Relaxed structures: BaMn2Ge2

Biaxial strain was applied to BaMn2Ge2 in the (001) plane. Positive strain is tensile. The atoms and the rest of the lattice relaxed, so that the only stress is the imposed one.

BaMn2Ge2 (I4/mmm), spin-polarized, relaxed in PBEsol (VASP):
{"group": "I4/mmm", "cell": {"a": 4.028, "c": 12.438}, "sites": [["Ba", "2a", 0, 0, 0], ["Ge", "4e", 0, 0, 0.3542], ["Mn", "4d", 0, 0.5, 0.25]]}

BaMn2Ge2 (I4/mmm), spin-polarized, relaxed in LDA (GPAW):
{"group": "I4/mmm", "cell": {"a": 3.997, "c": 12.207}, "sites": [["Ba", "2a", 0, 0, 0], ["Ge", "4e", 0, 0, 0.3528], ["Mn", "4d", 0, 0.5, 0.25]]}

BaMn2Ge2 (I4/mmm), -2% biaxial strain in the (001) plane, spin-polarized, relaxed in PBEsol (VASP):
{"group": "I4/mmm", "cell": {"a": 3.948, "c": 12.804}, "sites": [["Ba", "2a", 0, 0, 0], ["Ge", "4e", 0, 0, 0.3549], ["Mn", "4d", 0, 0.5, 0.25]]}

BaMn2Ge2 (I4/mmm), -1% biaxial strain in the (001) plane, spin-polarized, relaxed in PBEsol (VASP):
{"group": "I4/mmm", "cell": {"a": 3.988, "c": 12.619}, "sites": [["Ba", "2a", 0, 0, 0], ["Ge", "4e", 0, 0, 0.3546], ["Mn", "4d", 0, 0.5, 0.25]]}

BaMn2Ge2 (I4/mmm), +1% biaxial strain in the (001) plane, spin-polarized, relaxed in PBEsol (VASP):
{"group": "I4/mmm", "cell": {"a": 4.069, "c": 12.256}, "sites": [["Ba", "2a", 0, 0, 0], ["Ge", "4e", 0, 0, 0.3539], ["Mn", "4d", 0, 0.5, 0.25]]}

BaMn2Ge2 (I4/mmm), +2% biaxial strain in the (001) plane, spin-polarized, relaxed in PBEsol (VASP):
{"group": "I4/mmm", "cell": {"a": 4.109, "c": 12.08}, "sites": [["Ba", "2a", 0, 0, 0], ["Ge", "4e", 0, 0, 0.3535], ["Mn", "4d", 0, 0.5, 0.25]]}

BaMn2Ge2 (I4/mmm), +2% biaxial strain in the (001) plane, spin-polarized, relaxed in LDA (GPAW):
{"group": "I4/mmm", "cell": {"a": 4.075, "c": 11.864}, "sites": [["Ba", "2a", 0, 0, 0], ["Ge", "4e", 0, 0, 0.3515], ["Mn", "4d", 0, 0.5, 0.25]]}

BaMn2Ge2 (I4/mmm), +2% biaxial strain in the (001) plane, other dimensions held, spin-polarized, relaxed in PBEsol (VASP):
{"group": "I4/mmm", "cell": {"a": 4.109, "c": 12.438}, "sites": [["Ba", "2a", 0, 0, 0], ["Ge", "4e", 0, 0, 0.3516], ["Mn", "4d", 0, 0.5, 0.25]]}
